Computed properties of Co4RuSi5 (P4/m)

This crystal was derived from Co4NiSi5 (P4/m; itself made from CoSi by substitution) by replacing Ni by Ru.

Method
We optimised the atoms and lattice with plane-wave PBEsol in our DFT code, keeping the symmetry. For comparison we relaxed it with the hybrid HSE06 (our DFT code), the machine-learned potential SevenNet-l3i5 and the hybrid HISS (our DFT code).

Computing times, on virtual CPUs of a shared AMD EPYC server
Method | k-points | One run
PBEsol (our DFT code) | 6×6×13 | 44 s on 1 CPU
r2SCAN (VASP) | 6×6×13 | not given
HISS (our DFT code) | 6×6×12 | 39 s on 8 CPUs
HSE06 (our DFT code) | 6×6×12 | 58 s on 8 CPUs
SevenNet-l3i5 | n/a | under 1 s on 1 CPU
One run is the wall time to compute the 10-atom cell from scratch, at fixed geometry with those k-points, plus any analysis of its bands, orbitals and charges, which differs between methods.

The properties listed below are for a state with no moment on Co. HSE06 tends to make a metal's bands too wide and its moments too large, so a GGA is often nearer to measurement. HISS tends to make a metal's bands too wide and its moments too large, so a GGA is often nearer to measurement. HISS is a doubly range-separated hybrid on PBE, with exact exchange only at middle range. The density of states is a broadened average over interpolated bands, and can be 20% or more from the value at the Fermi level itself.

Structure
The crystal is tetragonal (P4/m). Its primitive cell in POSCAR format:
Co4RuSi5
1.0
6.2657 0 0
0 6.2657 0
0 0 2.7581
Si Co Ru
5 4 1
Direct
0.592 0.8207 0.5
0.408 0.1793 0.5
0.1793 0.592 0.5
0 0 0.5
0.8207 0.408 0.5
0.8802 0.721 0
0.721 0.1198 0
0.279 0.8802 0
0.1198 0.279 0
0.5 0.5 0

Properties
Property | PBEsol | HSE06 | SevenNet-l3i5 | HISS
Formation energy (eV/atom) | −0.542 | −0.250 | −0.432 | n/a
Volume per atom (Å³) | 10.83 | 10.67 | 11.37 | 10.43
Bulk modulus (GPa) | n/a | n/a | 172 | n/a
Density of states at E_F (states/eV per atom) | 0.64 | 0.33 | n/a | 0.29

It has no band gap in PBEsol, and the states at the Fermi level are mainly Co d. It has none in HISS or HSE06 either.

Stability
At 0 K, SevenNet-l3i5 finds it unstable, with imaginary vibration in a supercell of 20 atoms (down to 80i cm⁻¹).